Relaxed structures: Ba2N

Biaxial strain was applied to Ba2N in the (0001) plane. Positive strain is tensile. The atoms and the rest of the lattice relaxed, so that the only stress is the imposed one.

Ba2N (R-3m), -2.4% biaxial strain in the (0001) plane, relaxed in r2SCAN:
{"group": "R-3m", "cell": {"a": 3.917, "c": 23.121}, "sites": [["Ba", "6c", 0, 0, 0.2681], ["N", "3a", 0, 0, 0]]}

Ba2N (R-3m), -2.4% biaxial strain in the (0001) plane, relaxed in PBEsol:
{"group": "R-3m", "cell": {"a": 3.827, "c": 22.696}, "sites": [["Ba", "6c", 0, 0, 0.2672], ["N", "3a", 0, 0, 0]]}

Ba2N (R-3m), -1.2% biaxial strain in the (0001) plane, relaxed in r2SCAN:
{"group": "R-3m", "cell": {"a": 3.965, "c": 23.025}, "sites": [["Ba", "6c", 0, 0, 0.2682], ["N", "3a", 0, 0, 0]]}

Ba2N (R-3m), -1.2% biaxial strain in the (0001) plane, relaxed in PBEsol:
{"group": "R-3m", "cell": {"a": 3.874, "c": 22.585}, "sites": [["Ba", "6c", 0, 0, 0.2674], ["N", "3a", 0, 0, 0]]}

Ba2N (R-3m), +1.2% biaxial strain in the (0001) plane, relaxed in r2SCAN:
{"group": "R-3m", "cell": {"a": 4.061, "c": 22.879}, "sites": [["Ba", "6c", 0, 0, 0.2688], ["N", "3a", 0, 0, 0]]}

Ba2N (R-3m), +1.2% biaxial strain in the (0001) plane, relaxed in PBEsol:
{"group": "R-3m", "cell": {"a": 3.968, "c": 22.372}, "sites": [["Ba", "6c", 0, 0, 0.2677], ["N", "3a", 0, 0, 0]]}

Ba2N (R-3m), +2.4% biaxial strain in the (0001) plane, relaxed in r2SCAN:
{"group": "R-3m", "cell": {"a": 4.11, "c": 22.811}, "sites": [["Ba", "6c", 0, 0, 0.2691], ["N", "3a", 0, 0, 0]]}

Ba2N (R-3m), +2.4% biaxial strain in the (0001) plane, relaxed in PBEsol:
{"group": "R-3m", "cell": {"a": 4.016, "c": 22.276}, "sites": [["Ba", "6c", 0, 0, 0.268], ["N", "3a", 0, 0, 0]]}

Ba2N (R-3m), +2.4% biaxial strain in the (0001) plane, other dimensions held, relaxed in r2SCAN:
{"group": "R-3m", "cell": {"a": 4.11, "c": 22.952}, "sites": [["Ba", "6c", 0, 0, 0.2694], ["N", "3a", 0, 0, 0]]}

Ba2N (R-3m), +2.4% biaxial strain in the (0001) plane, other dimensions held, relaxed in PBEsol:
{"group": "R-3m", "cell": {"a": 4.016, "c": 22.476}, "sites": [["Ba", "6c", 0, 0, 0.2684], ["N", "3a", 0, 0, 0]]}
